ZrTaAlC (P-3m1)

ZrTaAlC was derived from TiTaAlC (P-3m1) by replacing Ti by Zr.

How was it computed?
PBEsol: plane-wave DFT (VASP), gave the structure
PET-OMat-S: machine-learned potential, relaxed for itself

Computing times, on virtual CPUs of a shared server
Method | k-points | One run
PBEsol (VASP) | 14×14×3 | 5 min on 1 CPU
r2SCAN (VASP) | 14×14×3 | 7 min on 2 CPUs
PET-OMat-S | n/a | under 1 s on 1 CPU
One run is the wall time to compute the 8-atom cell from scratch, at fixed geometry with those k-points, plus any analysis of its bands, orbitals and charges, which differs between methods.

The density of states is a broadened average over interpolated bands, and can be 20% or more from the value at the Fermi level itself. The formation energy's elemental references include diamond-cubic C.

Where are the atoms?
data_ZrTaAlC
_symmetry_space_group_name_H-M 'P-3m1'
_symmetry_Int_Tables_number 164
_cell_length_a 3.18
_cell_length_b 3.18
_cell_length_c 14.151
_cell_angle_alpha 90
_cell_angle_beta 90
_cell_angle_gamma 120
loop_
_atom_site_label
_atom_site_fract_x
_atom_site_fract_y
_atom_site_fract_z
C1 0 0 0.5
C2 0 0 0
Al1 0.3333 0.6667 0.2593
Zr1 0.6667 0.3333 0.0914
Ta1 0.6667 0.3333 0.4158

What is known of its stability?
At 0 K, PET-OMat-S finds no imaginary vibration in a supercell of 32 atoms.

What does the calculation predict?
Formation energy (eV/atom): PBEsol gives −0.624, PET-OMat-S gives −0.612
Volume per atom (Å³): PBEsol gives 15.49, PET-OMat-S gives 15.87
Bulk modulus (GPa): PET-OMat-S gives 144
Density of states at E_F (states/eV per atom): PBEsol gives 0.34

It has no band gap in PBEsol, and the states at the Fermi level are mainly Ta d and Zr d.